Computed properties of Mg2PH (R-3m)

The starting structure is a calculated one from the Alexandria database (agm003612723).

The geometry is from r2SCAN (VASP, 520 eV cutoff) under symmetry constraints. Single-point runs followed with the hybrid HSE06 (VASP).

Computing times, on virtual CPUs of a shared Intel Xeon server
Method | k-points | One run
r2SCAN (VASP) | 9×9×9 | 72 s on 1 CPU
TM (VASP) | 9×9×9 | 95 s on 1 CPU
SCAN (VASP) | 9×9×9 | 2.3 min on 1 CPU
HSE06 (VASP) | 5×5×5 | 2.6 min on 1 CPU
HSE12 (VASP) | 5×5×5 | 2.7 min on 1 CPU
RPA@r2SCAN (VASP) | n/a | 65 min on 8 CPUs
HSE06+BSE (VASP) | 8×8×8 | 16 min on 16 CPUs
One run is the wall time to compute the 4-atom cell from scratch, at fixed geometry with those k-points, plus any analysis of its bands, orbitals and charges, which differs between methods. The time of a method with +BSE in its name includes its semilocal bands and screening, but not the run whose gap it borrows. The RPA's time for a cell covers about twenty starts of its program, on the primitive cell and several k-meshes, which count as one run.

The formation energy's elemental references include orthorhombic P. A mobility here is the drift mobility that phonons alone allow, with no impurities, defects or alloy disorder; a Hall mobility can be 0.6 to 2 times that. It is from the Boltzmann equation at the r2SCAN geometry, with bands fitted to a separate HSE06 run and spin–orbit coupling added. The phonons and couplings are PBEsol's, as the program for them takes no meta-GGA. The phonons are adjusted to match the speeds of sound and zone-centre vibrations of r2SCAN (VASP), and PBEsol's permittivity is lowered by a rule tuned to measured ones. In tests with r2SCAN the mobility was 0.7 to 1.2 times the highest measured one for the purest crystals (Si, Ge, GaAs and InP). Across 33 crystals this ratio was typically 1.3, as it was with PBEsol, and between 0.8 and 5 in four cases out of five. A change of under about 10% can be numerical.

The crystal is trigonal (R-3m). Its primitive cell in POSCAR format:
Mg2PH
1.0
1.9991 3.4625 0
-1.9991 3.4625 0
0 -2.3083 5.86
H Mg P
1 2 1
Direct
0.5 0.5 0.5
0.3978 0.3978 0.1935
0.6022 0.6022 0.8065
0 0 0

Property | r2SCAN | HSE06
Band gap (eV) | 2.30 | 2.69
Formation energy (eV/atom) | −0.547 | n/a
Volume per atom (Å³) | 20.28 | n/a
Electron mobility at 300 K (mean over directions), in cm²/(V s) | 125 | n/a

In r2SCAN the gap is indirect; the valence edge is mainly P p; the conduction edge is mainly Mg p and P s. TM in the program VASP disagrees on the formation energy, giving −0.409 eV/atom. Excitons were added by the Bethe-Salpeter equation (HSE06+BSE, in VASP), on r2SCAN bands moved rigidly to the gap of HSE06. The equation's k-mesh and limited bands can put its refractive index 5% off, or 10% near the absorption edge. HSE06's gap is often 1 to 3 eV too narrow in a wide-gap crystal, and about 1 eV in a thin film, which puts the excitons too low by as much, and an index up to 15% too high. In HSE06+BSE, the mean refractive index at 589 nm is 2.66.

At 0 K, r2SCAN finds no imaginary vibration at the zone centre. The RPA's numerical error is about 5 meV per atom in a crystal with a clear gap and 15 in one without, or at times three times that, so it doesn't resolve smaller differences. In RPA@r2SCAN (VASP), at the r2SCAN geometry, this crystal's formation energy from the elements is −0.575 eV/atom.